Relaxed structures from a DFT study of C on Hf's site in HfO2 (P21/c)

They can include metastable forms and reference structures, such as a clean host or a free molecule. Learned potentials proposed many of the starting structures, and made any amorphous part.

A periodic cell (CHf47O96, charge +3, atomic moments summing to 0.9 μB), relaxed in r2SCAN:
144
Lattice="-4.249 10.3634 -5.2171 -4.249 -10.3634 -5.2171 -6.8419 0 10.4537" pbc="T T T"
O -8.37 -0.112 -10.164
O -8.811 -1.466 -7.711
O -6.731 0.981 -7.355
O -6.852 -4.309 -7.029
Hf -10.198 -0.177 -6.795
Hf -8.057 -2.797 -6.33
Hf -8.127 2.446 -6.308
O -6.32 -1.665 -6.08
O -6.329 3.483 -6.051
O -4.589 -9.24 -5.34
O -4.474 -3.979 -5.335
O -9.607 1.264 -5.271
O -4.47 1.251 -5.345
O -4.435 6.555 -5.342
O -9.089 -1.24 -5.111
O -7.214 1.608 -4.586
O -7.275 -3.456 -4.429
O -7.315 6.902 -4.375
Hf -5.597 2.824 -4.167
Hf -5.583 -2.393 -4.125
Hf -10.672 -2.335 -4.145
Hf -5.612 -7.521 -4.016
Hf -5.67 7.948 -4.036
Hf -3.345 -4.976 -3.684
Hf -8.479 -4.933 -3.704
Hf -8.451 0.216 -3.709
Hf -3.399 0.25 -3.719
Hf -8.489 5.379 -3.668
Hf -3.349 5.412 -3.691
O -6.761 -6.028 -3.389
O -11.873 -0.863 -3.378
O -6.727 -0.891 -3.411
O -6.787 4.263 -3.402
O -4.943 1.349 -2.75
O -10.028 -3.833 -2.72
O -4.905 -3.81 -2.717
O -10.026 1.333 -2.698
O -4.942 6.433 -2.741
O -5.05 -8.872 -2.572
O -4.43 -6.412 -2.473
O -9.541 -1.314 -2.495
O -4.398 -1.314 -2.485
O -9.548 3.842 -2.487
O -4.422 3.851 -2.509
O -7.683 0.908 -1.851
O -2.647 0.89 -1.858
O -7.721 -4.274 -1.812
O -2.576 -4.264 -1.818
O -12.838 0.902 -1.762
O -7.72 6.057 -1.802
Hf -6.029 -5.359 -1.499
Hf -11.106 -0.187 -1.514
Hf -5.987 -0.204 -1.53
Hf -6.002 4.958 -1.521
Hf -8.876 -2.769 -1.096
Hf -3.775 -2.786 -1.082
Hf -8.867 2.365 -1.095
Hf -3.794 2.404 -1.089
Hf -8.868 7.583 -1.079
O -7.183 -6.883 -0.779
O -12.297 -1.697 -0.778
O -7.177 -1.689 -0.792
O -2.029 3.425 -0.797
O -7.176 3.466 -0.79
O -7.18 8.683 -0.793
O -1.938 -1.731 -0.739
O -12.291 3.444 -0.735
O -10.487 -3.876 -0.101
O -5.328 -3.916 -0.114
O -10.468 1.29 -0.091
O -5.341 1.27 -0.118
O -10.448 6.447 -0.119
O -5.351 6.452 -0.122
O -4.864 -6.454 0.114
O -9.976 -6.406 0.123
O -4.855 -1.254 0.116
O -9.975 -1.231 0.121
O -9.952 3.948 0.118
O -4.852 3.935 0.111
O -8.166 -8.64 0.831
O -8.148 -3.459 0.8
O -8.147 1.72 0.804
O -3.024 1.711 0.798
O -8.137 6.929 0.817
O -13.297 -3.327 0.862
Hf -11.487 -2.429 1.037
O -13.258 1.604 0.961
Hf -6.446 -7.578 1.099
Hf -6.433 -2.361 1.093
Hf -6.42 2.808 1.087
Hf -11.409 2.885 1.133
Hf -9.298 -4.959 1.527
Hf -9.303 0.236 1.528
Hf -4.239 0.231 1.538
Hf -9.275 5.413 1.501
O -12.726 -0.474 1.71
O -7.613 -6.066 1.84
O -7.625 -0.874 1.821
O -2.553 -0.866 1.805
O -12.707 4.293 1.829
O -7.582 4.314 1.813
C -13.253 0.686 1.862
O -10.873 -3.859 2.493
O -5.795 -3.856 2.496
O -5.81 1.34 2.505
O -10.876 1.372 2.518
O -10.852 6.494 2.476
O -10.39 -6.527 2.744
O -10.517 -1.348 2.716
O -5.316 -1.332 2.738
O -5.27 3.848 2.725
O -10.368 3.874 2.727
O -10.439 9.011 2.832
O -8.577 -4.338 3.427
O -8.606 0.851 3.439
O -3.49 0.875 3.417
O -8.539 6.031 3.421
Hf -12.006 -5.414 3.708
Hf -6.844 -5.38 3.691
Hf -6.871 -0.217 3.716
Hf -6.804 4.948 3.687
Hf -11.979 4.99 3.704
Hf -11.867 -0.257 3.815
Hf -9.716 -7.908 4.1
Hf -9.743 -2.854 4.144
Hf -9.726 2.399 4.146
Hf -4.635 2.364 4.141
Hf -9.661 7.477 4.078
O -8.049 -1.745 4.403
O -8.019 3.466 4.41
O -6.221 1.264 5.127
O -10.835 -1.278 5.349
O -10.864 3.967 5.331
O -10.817 -6.558 5.386
O -5.749 -1.251 5.379
O -9.001 -3.491 6.013
O -9.02 1.741 6.035
Hf -7.289 -2.415 6.287
Hf -7.294 2.814 6.296
Hf -5.073 0.223 6.768
O -8.514 -0.893 6.971
O -8.454 4.342 7.016
O -6.658 1.347 7.75
Hf -7.845 -0.229 8.751

A periodic cell (CHf47O96, charge -3, atomic moments summing to 0.6 μB), relaxed in r2SCAN:
144
Lattice="-4.249 10.3634 -5.2171 -4.249 -10.3634 -5.2171 -6.8419 0 10.4537" pbc="T T T"
O -8.839 -1.481 -7.645
O -6.872 -4.343 -7.024
Hf -10.195 -0.202 -6.788
O -6.851 0.922 -6.838
Hf -8.062 -2.817 -6.326
Hf -8.072 2.333 -6.311
O -6.299 -1.763 -6.112
O -6.339 3.492 -5.985
O -4.574 -8.994 -5.462
O -4.491 -3.941 -5.348
O -9.619 1.232 -5.257
O -4.484 1.242 -5.338
O -4.487 6.365 -5.329
O -9.11 -1.263 -5.067
O -7.285 -3.46 -4.413
O -7.284 6.893 -4.417
O -7.342 1.763 -4.33
Hf -5.577 -2.37 -4.158
Hf -5.515 -7.651 -4.104
Hf -10.694 -2.322 -4.092
Hf -5.606 2.79 -4.131
Hf -5.528 8.036 -4.132
Hf -8.442 -4.967 -3.693
Hf -3.356 -4.974 -3.694
Hf -8.506 0.211 -3.658
Hf -3.349 0.197 -3.693
Hf -8.459 5.406 -3.693
Hf -3.363 5.38 -3.707
O -6.734 -6.068 -3.415
O -11.892 -0.858 -3.368
O -6.746 -0.867 -3.436
O -6.755 4.312 -3.394
O -10.04 -3.853 -2.714
O -4.918 -3.84 -2.744
O -4.928 1.313 -2.737
O -10.036 1.355 -2.685
O -4.922 6.443 -2.747
O -5.13 -8.905 -2.56
O -4.396 -6.479 -2.488
O -9.559 -1.328 -2.464
O -4.448 -1.343 -2.5
O -4.441 3.818 -2.502
O -9.554 3.859 -2.471
O -12.811 1.041 -1.944
O -7.722 -4.306 -1.806
O -2.588 -4.294 -1.821
O -7.711 0.852 -1.778
O -2.621 0.862 -1.816
O -7.719 6.056 -1.789
Hf -6.003 -5.413 -1.538
Hf -6 -0.226 -1.532
Hf -5.987 4.971 -1.523
Hf -11.283 -0.174 -1.369
Hf -8.92 -2.79 -1.098
Hf -3.774 -2.807 -1.078
Hf -8.866 2.369 -1.097
Hf -3.764 2.363 -1.087
Hf -8.877 7.568 -1.07
O -12.188 -1.969 -0.902
O -7.184 -6.895 -0.803
O -7.186 -1.735 -0.816
O -2.162 -1.655 -0.789
O -7.157 3.463 -0.799
O -2.086 3.477 -0.808
O -7.203 8.671 -0.759
O -10.458 -3.947 -0.093
O -5.359 -3.926 -0.124
O -10.354 1.329 -0.1
O -5.349 1.254 -0.129
O -10.465 6.446 -0.111
O -5.36 6.438 -0.11
O -9.985 -6.446 0.129
O -4.895 -6.428 0.134
O -4.896 -1.26 0.113
O -4.854 3.931 0.115
O -9.955 3.954 0.133
O -9.966 -1.266 0.151
C -12.621 0.181 0.479
O -13.053 1.501 0.747
O -8.141 -8.645 0.754
O -8.156 -3.478 0.804
O -8.115 1.716 0.828
O -3.054 1.722 0.806
O -8.16 6.917 0.84
O -13.298 -3.416 0.878
Hf -6.427 -7.573 1.101
Hf -11.526 -2.425 1.07
Hf -6.442 -2.39 1.078
Hf -11.482 2.842 1.093
Hf -6.421 2.807 1.084
Hf -9.323 -4.979 1.538
Hf -9.332 0.213 1.529
Hf -4.213 0.21 1.52
O -12.598 -0.642 1.603
Hf -9.317 5.416 1.554
O -7.627 -6.079 1.837
O -7.618 -0.885 1.802
O -2.532 -0.871 1.793
O -12.743 4.253 1.84
O -7.599 4.317 1.801
O -10.902 -3.876 2.494
O -5.786 -3.853 2.49
O -5.801 1.329 2.481
O -10.876 1.35 2.51
O -10.905 6.529 2.503
O -10.423 -6.539 2.745
O -10.447 -1.364 2.723
O -5.312 -1.352 2.717
O -10.407 3.847 2.741
O -5.296 3.843 2.724
O -10.376 9.045 2.693
O -8.588 -4.296 3.414
O -8.588 0.848 3.423
O -3.519 0.832 3.412
O -8.63 5.956 3.462
Hf -12.005 -5.423 3.719
Hf -6.877 -5.4 3.713
Hf -6.868 -0.229 3.686
Hf -12.092 -0.142 3.667
Hf -11.989 4.938 3.726
Hf -6.878 4.954 3.697
Hf -9.79 -2.795 4.135
Hf -4.63 2.357 4.115
Hf -9.816 -8.016 4.154
Hf -9.765 2.352 4.152
Hf -9.792 7.582 4.154
O -8.062 -1.718 4.419
O -8.029 3.422 4.408
O -8.071 -6.856 4.489
O -6.215 1.252 5.081
O -10.937 8.959 5.194
O -5.748 -1.257 5.311
O -10.833 3.881 5.35
O -10.822 -6.449 5.368
O -10.853 -1.269 5.353
O -9.012 -3.478 6.022
O -9.009 1.697 6.029
Hf -7.304 -2.369 6.309
Hf -7.297 2.792 6.306
Hf -5.076 0.231 6.712
O -8.469 4.303 7.018
O -8.479 -0.893 7.05
O -6.655 1.315 7.676
Hf -7.699 -0.222 8.97

A periodic cell (CHf23O48, charge +3, atomic moments summing to 0.9 μB), relaxed in r2SCAN:
72
Lattice="5.9776 -5.1817 -5.2301 5.9776 5.1817 -5.2301 3.3847 0 10.4407" pbc="T T T"
O 8.584 0.965 -7.101
Hf 10.125 -0.395 -6.726
Hf 7.289 2.391 -6.356
O 8.945 -1.769 -5.944
O 10.854 1.288 -5.457
O 6.021 3.832 -5.264
O 6.217 -1.245 -5.167
O 11.287 -1.327 -5.098
O 8.023 1.766 -4.39
O 7.927 -3.514 -4.348
Hf 9.828 2.627 -4.261
Hf 9.821 -2.395 -4.112
Hf 4.656 2.789 -4.049
Hf 12.01 0.083 -3.769
Hf 6.872 0.193 -3.738
C 7.33 -4.231 -3.436
O 8.59 -0.929 -3.432
O 6.16 -3.829 -2.972
O 5.311 1.224 -2.757
O 10.429 1.24 -2.82
O 5.711 -1.389 -2.547
O 10.961 -1.367 -2.538
O 5.605 3.677 -2.399
O 12.748 0.945 -1.977
O 7.608 0.78 -1.822
O 2.5 0.904 -1.835
Hf 4.163 -0.21 -1.557
Hf 9.361 -0.209 -1.584
Hf 14.464 -0.128 -1.613
Hf 6.436 -2.615 -1.105
Hf 6.444 2.304 -1.123
O 8.229 -1.812 -0.879
O 8.177 3.38 -0.889
O 2.949 -1.597 -0.642
O 7.409 -4.439 -0.496
O 10.014 1.27 -0.185
O 4.835 1.212 -0.099
O 5.405 -1.304 0.071
O 10.515 -1.23 0.071
O 7.324 -3.563 0.706
O 12.37 1.664 0.671
O 7.176 1.675 0.787
Hf 8.899 2.764 1.038
Hf 9.052 -2.302 1.061
Hf 5.989 0.208 1.505
Hf 11.17 0.264 1.482
O 7.663 -0.989 1.771
O 12.775 -0.922 1.847
O 7.736 4.268 1.761
O 1.942 -0.038 2.292
O 9.594 -3.827 2.387
O 9.569 1.316 2.443
O 4.379 1.31 2.527
O 4.637 -1.357 2.602
O 10.042 -1.312 2.685
O 10.051 3.854 2.673
O 6.753 0.878 3.343
Hf 8.474 -0.189 3.658
Hf 3.365 -0.209 3.84
Hf 10.603 -2.819 4.046
Hf 5.566 -2.823 4.063
Hf 5.625 2.353 4.126
O 7.213 -1.622 4.408
O 7.316 3.548 4.425
O 9.006 -3.783 4.873
O 9.153 1.243 5.061
O 4.061 1.271 5.096
O 4.495 -1.258 5.29
O 6.365 1.692 5.982
Hf 8.061 -2.369 6.149
Hf 5.184 0.184 6.721
O 6.818 -0.961 7.051

A periodic cell (CHf47O96, charge +3, atomic moments summing to 0.9 μB), relaxed in r2SCAN:
144
Lattice="-4.249 10.3634 -5.2171 -4.249 -10.3634 -5.2171 -6.8419 0 10.4537" pbc="T T T"
C -7.12 0.998 -8.625
O -8.284 1.399 -8.153
O -8.869 -1.473 -7.593
O -6.843 -4.303 -7.039
Hf -10.313 -0.336 -6.684
Hf -8.046 -2.839 -6.303
Hf -8.083 2.582 -6.247
O -6.304 -1.752 -6.062
O -6.282 3.416 -6.026
O -7.059 0.777 -5.673
O -4.57 -8.937 -5.538
O -4.49 -3.898 -5.353
O -9.586 1.297 -5.421
O -4.455 1.284 -5.293
O -4.452 6.429 -5.332
O -9.097 3.921 -5.083
O -9.186 -1.306 -5.047
O -7.158 1.628 -4.453
O -7.295 -3.468 -4.41
O -7.285 6.885 -4.412
Hf -5.541 -7.532 -4.259
Hf -10.719 -2.416 -4.088
Hf -5.586 -2.405 -4.139
Hf -5.419 2.876 -4.089
Hf -5.593 7.986 -4.02
Hf -8.474 -4.982 -3.712
Hf -3.34 -4.945 -3.706
Hf -8.496 0.109 -3.707
Hf -3.325 0.218 -3.674
Hf -8.467 5.408 -3.663
Hf -3.322 5.433 -3.698
O -6.765 -6.063 -3.432
O -6.752 -0.899 -3.41
O -6.775 4.218 -3.409
O -11.894 -0.93 -3.333
O -10.029 1.299 -2.753
O -10.04 -3.854 -2.703
O -4.909 -3.847 -2.73
O -4.911 1.356 -2.72
O -4.927 6.43 -2.732
O -4.513 -6.528 -2.502
O -9.545 -1.326 -2.478
O -4.423 -1.331 -2.486
O -9.563 3.83 -2.481
O -4.396 3.857 -2.499
O -7.693 0.905 -1.878
O -7.725 -4.288 -1.835
O -2.602 -4.309 -1.802
O -12.832 0.918 -1.806
O -2.614 0.895 -1.832
O -7.711 6.063 -1.814
Hf -6.058 -5.376 -1.551
Hf -11.147 -0.195 -1.503
Hf -5.99 -0.209 -1.531
Hf -6.01 4.952 -1.516
Hf -8.865 -2.789 -1.092
Hf -3.791 -2.819 -1.07
Hf -8.883 2.355 -1.103
Hf -3.786 2.375 -1.076
Hf -8.948 7.534 -1.083
O -7.193 -6.86 -0.767
O -7.18 -1.693 -0.792
O -2.037 -1.665 -0.775
O -7.199 3.46 -0.789
O -2.093 3.529 -0.801
O -7.265 8.665 -0.732
O -12.384 -1.581 -0.632
O -10.483 -3.896 -0.107
O -5.346 -3.933 -0.121
O -10.492 1.269 -0.093
O -5.334 1.258 -0.115
O -10.488 6.429 -0.105
O -5.373 6.416 -0.11
O -9.973 -6.416 0.101
O -9.973 -1.264 0.113
O -4.862 -1.265 0.118
O -9.973 3.928 0.141
O -4.881 3.906 0.104
O -8.129 -8.694 0.769
O -8.139 -3.499 0.779
O -8.161 1.68 0.788
O -2.966 1.683 0.775
O -8.173 6.878 0.796
O -13.295 -3.33 0.892
O -13.366 1.709 0.92
Hf -11.463 -2.499 1.015
Hf -6.457 -7.589 1.088
Hf -6.441 -2.368 1.092
Hf -6.45 2.799 1.084
Hf -11.472 2.865 1.122
Hf -9.289 -4.997 1.533
Hf -9.359 0.222 1.526
Hf -4.213 0.231 1.517
Hf -9.325 5.414 1.546
O -7.685 -0.921 1.829
O -7.626 4.301 1.822
O -7.639 -6.121 1.864
O -2.555 -0.897 1.859
O -12.745 4.279 1.851
O -13.383 -0.007 2.315
O -10.855 -3.877 2.492
O -5.798 -3.863 2.499
O -5.785 1.32 2.481
O -10.967 1.356 2.544
O -10.911 6.519 2.509
O -10.417 -6.531 2.715
O -10.709 -1.315 2.662
O -5.33 -1.336 2.725
O -5.302 3.839 2.71
O -10.401 3.865 2.736
O -10.4 9.041 2.724
O -8.577 -4.309 3.42
O -8.624 0.859 3.397
O -3.403 0.941 3.357
O -8.568 6.102 3.443
Hf -11.976 -5.369 3.683
Hf -6.886 -5.431 3.724
Hf -6.883 -0.221 3.69
Hf -11.965 4.997 3.707
Hf -6.863 4.955 3.675
Hf -11.977 -0.18 3.887
Hf -9.808 -7.97 4.07
Hf -9.767 -2.82 4.135
Hf -9.734 2.379 4.14
Hf -4.637 2.369 4.112
Hf -9.785 7.586 4.142
O -8.099 -1.692 4.428
O -8.037 3.461 4.398
O -8.072 -6.918 4.512
O -6.202 1.26 5.065
O -11.06 9.031 5.237
O -10.829 -6.384 5.324
O -5.765 -1.268 5.327
O -10.847 -1.237 5.344
O -10.815 3.943 5.345
O -9.023 -3.471 6.008
O -8.998 1.723 6.018
Hf -7.31 -2.362 6.315
Hf -7.289 2.815 6.276
Hf -5.077 0.197 6.726
O -8.481 -0.873 7.042
O -8.45 4.341 7.003
O -6.62 1.328 7.636
Hf -7.711 -0.121 8.898

A periodic cell (CHf23O48, charge +3, atomic moments summing to 0.9 μB), relaxed in r2SCAN:
72
Lattice="5.9776 -5.1817 -5.2301 5.9776 5.1817 -5.2301 3.3847 0 10.4407" pbc="T T T"
O 8.468 0.872 -7.02
Hf 10.044 -0.266 -6.672
Hf 7.277 2.435 -6.337
O 8.963 -1.817 -5.89
O 10.806 1.305 -5.397
O 6.271 -1.219 -5.17
O 6.116 3.864 -5.236
O 11.35 -1.22 -5.12
O 8.027 1.788 -4.396
Hf 9.791 2.748 -4.23
Hf 9.955 -2.283 -4.109
Hf 6.876 0.232 -3.724
Hf 12.059 0.266 -3.713
O 8.588 -0.925 -3.443
O 5.583 -4.059 -2.776
O 10.424 1.331 -2.77
C 6.579 -5.019 -2.651
O 5.353 1.481 -2.723
O 5.766 -1.37 -2.558
O 10.961 -1.298 -2.536
O 6.004 4.115 -2.397
O 12.755 0.926 -1.858
O 7.613 0.819 -1.807
O 2.488 0.912 -1.792
O 7.452 -4.527 -1.712
Hf 4.183 -0.178 -1.567
Hf 9.365 -0.191 -1.558
Hf 14.491 -0.139 -1.553
Hf 6.424 -2.684 -1.067
Hf 6.526 2.357 -1.077
O 8.2 -1.775 -0.898
O 8.236 3.425 -0.865
O 3.038 -1.691 -0.815
O 4.862 1.285 -0.105
O 10.024 1.282 -0.142
O 5.378 -1.24 0.057
O 10.476 -1.223 0.073
O 7.169 -3.394 0.764
O 12.372 1.697 0.765
O 7.181 1.76 0.79
Hf 8.901 -2.337 1.029
Hf 8.93 2.831 1.071
O 1.451 0.013 1.327
Hf 5.998 0.236 1.493
Hf 11.142 0.246 1.481
O 2.608 -0.635 1.738
O 7.704 -0.838 1.751
O 7.768 4.356 1.762
O 12.856 -0.923 1.91
O 9.57 -3.811 2.388
O 4.363 1.372 2.485
O 9.576 1.361 2.459
O 4.803 -1.314 2.647
O 10.013 -1.289 2.647
O 10.069 3.884 2.675
O 6.713 0.897 3.367
Hf 8.445 -0.154 3.651
Hf 3.432 -0.202 3.763
Hf 10.584 -2.743 3.952
Hf 5.583 -2.796 4.106
Hf 5.581 2.412 4.121
O 7.277 -1.655 4.401
O 7.26 3.541 4.396
O 9.14 -3.751 4.933
O 4.001 1.27 5.074
O 9.11 1.263 5.082
O 4.537 -1.235 5.303
O 6.324 1.743 5.975
Hf 8.098 -2.372 6.178
Hf 8.01 2.821 6.237
Hf 5.179 0.218 6.72
O 6.905 -0.826 6.989

A periodic cell (CHf23O48, charge +3, net moment 1 μB), relaxed in HSE06:
72
Lattice="5.9776 -5.1817 -5.2301 5.9776 5.1817 -5.2301 3.3847 0 10.4407" pbc="T T T"
O 8.452 0.777 -7.042
Hf 10.281 -0.223 -6.872
Hf 7.349 -2.714 -6.369
Hf 7.371 2.239 -6.381
O 9.015 -1.764 -5.995
O 10.778 1.289 -5.288
O 11.352 -1.231 -5.171
O 6.209 -1.377 -5.1
O 6.117 5.089 -4.93
O 7.944 1.853 -4.37
O 8.045 -3.585 -4.268
Hf 9.747 2.746 -4.179
Hf 9.897 -2.313 -4.142
Hf 11.933 0.243 -3.776
Hf 6.868 0.176 -3.702
O 8.615 -0.884 -3.462
O 5.261 1.222 -2.727
O 10.392 1.325 -2.746
O 5.16 -3.746 -2.585
O 5.779 -1.286 -2.504
O 10.953 -1.326 -2.526
O 5.676 3.684 -2.532
O 7.74 -4.21 -2.155
O 7.614 0.854 -1.854
O 12.719 0.92 -1.936
O 2.46 0.874 -1.764
Hf 14.321 -0.264 -1.746
Hf 9.315 -0.234 -1.559
Hf 4.181 -0.203 -1.486
Hf 6.433 2.35 -1.153
Hf 6.342 -2.754 -1.127
O 8.159 3.471 -0.884
O 3.003 -1.741 -0.782
O 8.126 -1.735 -0.844
O 9.974 1.232 -0.145
O 4.852 1.267 -0.099
O 5.339 -1.279 0.104
O 10.449 -1.305 0.073
O 7.242 -3.623 0.582
O 12.295 1.649 0.77
O 7.18 1.67 0.761
Hf 8.854 -2.416 1.021
Hf 8.881 2.711 1.058
Hf 6.005 0.208 1.518
Hf 11.094 0.156 1.476
O 2.596 -0.461 1.695
O 7.671 4.238 1.73
O 7.662 -0.973 1.832
O 12.771 -0.947 1.809
C 2.083 0.689 1.854
O 9.513 -3.874 2.491
O 9.538 1.261 2.454
O 4.463 1.36 2.517
O 10.022 -1.376 2.698
O 4.803 -1.344 2.717
O 9.991 3.785 2.801
O 6.749 0.846 3.412
Hf 8.433 -0.265 3.692
Hf 3.448 -0.26 3.82
Hf 5.571 -2.833 4.14
Hf 5.601 2.369 4.136
O 7.277 -1.751 4.467
O 7.437 3.409 4.481
O 9.027 -4.119 5.099
O 4.036 1.225 5.113
O 9.146 1.253 5.099
O 4.484 -1.297 5.377
O 6.274 1.683 6.064
Hf 7.97 -2.365 6.415
Hf 7.947 2.698 6.393
Hf 5.102 0.18 6.807
O 6.794 -0.919 7.099

A periodic cell (CHf23O48, charge +2), relaxed in HSE06:
72
Lattice="5.9776 -5.1817 -5.2301 5.9776 5.1817 -5.2301 3.3847 0 10.4407" pbc="T T T"
O 8.429 0.782 -7.022
Hf 10.246 -0.245 -6.836
Hf 7.301 -2.789 -6.359
Hf 7.366 2.271 -6.383
O 8.984 -1.783 -5.966
O 10.783 1.273 -5.27
O 6.2 -1.335 -5.107
O 11.345 -1.24 -5.145
O 6.062 5.01 -5.035
O 7.948 1.87 -4.365
O 8.055 -3.611 -4.274
Hf 9.758 2.74 -4.18
Hf 9.874 -2.314 -4.144
Hf 6.853 0.193 -3.716
Hf 11.962 0.223 -3.744
O 8.605 -0.875 -3.457
O 5.266 1.242 -2.752
O 10.397 1.323 -2.733
O 5.133 -3.757 -2.551
O 5.802 -1.305 -2.516
O 10.939 -1.331 -2.515
O 5.659 3.692 -2.488
O 7.717 -4.238 -2.163
O 12.728 0.924 -1.914
O 2.489 0.87 -1.791
O 7.609 0.853 -1.847
Hf 14.383 -0.203 -1.655
Hf 9.308 -0.234 -1.555
Hf 4.201 -0.215 -1.522
Hf 6.339 -2.772 -1.125
Hf 6.425 2.346 -1.144
O 8.13 -1.754 -0.855
O 8.147 3.486 -0.871
O 3.031 -1.75 -0.792
O 9.959 1.229 -0.139
O 4.856 1.252 -0.11
O 5.356 -1.288 0.1
O 10.447 -1.299 0.08
O 7.251 -3.628 0.585
O 12.275 1.65 0.783
O 7.175 1.682 0.774
Hf 8.864 -2.411 1.022
Hf 8.873 2.748 1.08
Hf 6.007 0.21 1.514
Hf 11.069 0.164 1.492
O 2.595 -0.489 1.696
O 7.665 -0.966 1.822
O 12.739 -0.946 1.834
C 2.066 0.657 1.841
O 7.68 4.246 1.762
O 9.543 -3.874 2.455
O 9.521 1.271 2.458
O 4.457 1.352 2.507
O 4.805 -1.35 2.712
O 10.003 -1.389 2.712
O 10.007 3.789 2.773
O 6.74 0.833 3.411
Hf 8.439 -0.266 3.703
Hf 3.448 -0.258 3.81
Hf 5.617 2.372 4.136
Hf 5.564 -2.839 4.152
O 7.406 3.414 4.45
O 7.267 -1.752 4.454
O 9.074 -3.976 5.075
O 4.046 1.224 5.101
O 9.15 1.291 5.087
O 4.484 -1.289 5.368
O 6.312 1.699 6.052
Hf 8.007 -2.43 6.39
Hf 7.971 2.782 6.371
Hf 5.146 0.183 6.783
O 6.819 -0.936 7.073

A periodic cell (CHf23O48), relaxed in HSE06:
72
Lattice="5.9776 -5.1817 -5.2301 5.9776 5.1817 -5.2301 3.3847 0 10.4407" pbc="T T T"
O 8.387 0.812 -6.993
Hf 10.172 -0.227 -6.797
Hf 7.254 2.414 -6.301
O 8.963 -1.782 -5.939
O 10.795 1.27 -5.253
O 6.137 3.823 -5.246
O 6.229 -1.296 -5.108
O 11.339 -1.238 -5.099
O 8.034 -3.638 -4.279
O 7.997 1.816 -4.342
Hf 9.769 2.725 -4.194
Hf 9.85 -2.302 -4.144
Hf 6.846 0.2 -3.721
Hf 12.012 0.21 -3.683
O 8.591 -0.882 -3.428
O 5.298 1.282 -2.747
O 10.418 1.319 -2.714
O 5.13 -3.757 -2.543
O 5.827 -1.313 -2.524
O 10.904 -1.324 -2.503
O 5.634 3.739 -2.429
O 7.722 -4.229 -2.152
O 12.778 0.939 -1.889
O 2.492 0.863 -1.794
O 7.613 0.87 -1.817
Hf 4.204 -0.22 -1.557
Hf 9.302 -0.224 -1.531
Hf 14.498 -0.222 -1.505
Hf 6.333 -2.776 -1.122
Hf 6.41 2.368 -1.138
O 8.126 -1.758 -0.855
O 8.138 3.525 -0.858
O 3.051 -1.745 -0.789
O 4.857 1.255 -0.119
O 9.965 1.254 -0.123
O 5.368 -1.28 0.083
O 10.405 -1.272 0.116
O 7.245 -3.622 0.596
O 7.176 1.717 0.776
O 12.288 1.666 0.775
Hf 8.861 -2.402 1.039
Hf 8.89 2.798 1.081
Hf 6.009 0.236 1.501
Hf 11.081 0.208 1.544
O 2.562 -0.51 1.711
O 7.65 -0.949 1.802
O 12.75 -0.907 1.837
C 2.056 0.647 1.849
O 7.713 4.26 1.835
O 9.578 -3.864 2.422
O 4.432 1.343 2.486
O 9.489 1.334 2.482
O 4.806 -1.351 2.686
O 9.969 -1.364 2.717
O 10.062 3.841 2.668
O 6.736 0.881 3.378
Hf 8.435 -0.239 3.715
Hf 3.466 -0.251 3.798
Hf 5.591 -2.847 4.148
Hf 10.604 -2.818 4.076
Hf 5.603 2.396 4.158
O 7.22 -1.67 4.45
O 7.185 3.578 4.461
O 9.039 -3.81 4.962
O 4.023 1.236 5.091
O 9.116 1.201 5.105
O 4.501 -1.269 5.326
O 6.349 1.706 6.004
Hf 8.08 -2.484 6.317
Hf 8.08 2.874 6.312
Hf 5.2 0.207 6.749
O 6.87 -0.922 7.046

A periodic cell (CHf23O48, charge -1, net moment 1 μB), relaxed in HSE06:
72
Lattice="5.9776 -5.1817 -5.2301 5.9776 5.1817 -5.2301 3.3847 0 10.4407" pbc="T T T"
O 8.394 0.806 -7
Hf 10.183 -0.227 -6.789
Hf 7.254 -2.861 -6.325
Hf 7.257 2.405 -6.314
O 8.973 -1.769 -5.958
O 10.806 1.275 -5.262
O 6.13 3.802 -5.271
O 6.237 -1.307 -5.106
O 11.338 -1.244 -5.099
O 8.121 -3.627 -4.352
O 8.008 1.797 -4.369
Hf 9.744 2.794 -4.186
Hf 9.821 -2.338 -4.141
Hf 6.856 0.196 -3.731
Hf 11.988 0.219 -3.697
O 8.596 -0.88 -3.43
O 5.306 1.272 -2.765
O 10.407 1.344 -2.726
O 5.112 -3.757 -2.553
O 5.84 -1.328 -2.526
O 10.897 -1.314 -2.5
O 5.625 3.726 -2.428
O 7.747 -4.204 -2.154
O 12.764 0.936 -1.894
O 2.516 0.856 -1.824
O 7.617 0.874 -1.831
Hf 4.227 -0.23 -1.562
Hf 9.307 -0.223 -1.534
Hf 14.49 -0.223 -1.519
Hf 6.371 -2.825 -1.149
Hf 6.419 2.371 -1.141
O 8.146 3.521 -0.865
O 3.05 -1.741 -0.809
O 8.131 -1.737 -0.84
O 4.887 1.25 -0.138
O 9.969 1.254 -0.133
O 5.375 -1.284 0.076
O 10.418 -1.271 0.118
O 7.254 -3.618 0.61
O 7.195 1.709 0.767
O 12.282 1.673 0.772
Hf 8.883 -2.408 1.039
Hf 8.896 2.811 1.065
Hf 6.023 0.228 1.492
Hf 11.091 0.204 1.537
O 2.674 -0.543 1.719
C 1.837 0.543 1.739
O 7.675 -0.949 1.799
O 12.763 -0.903 1.825
O 7.706 4.262 1.825
O 9.592 -3.88 2.416
O 9.506 1.336 2.47
O 4.49 1.358 2.479
O 9.988 -1.381 2.725
O 4.861 -1.338 2.696
O 10.065 3.84 2.653
O 6.772 0.886 3.371
Hf 8.456 -0.255 3.708
Hf 3.432 -0.214 3.724
Hf 5.583 -2.83 4.134
Hf 5.61 2.389 4.135
O 7.231 -1.674 4.44
O 7.181 3.579 4.454
O 9.024 -3.821 4.951
O 4.03 1.247 5.069
O 9.125 1.188 5.093
O 4.495 -1.261 5.31
O 6.36 1.7 5.988
Hf 8.085 -2.494 6.31
Hf 8.084 2.874 6.306
Hf 5.204 0.199 6.725
O 6.883 -0.926 7.031
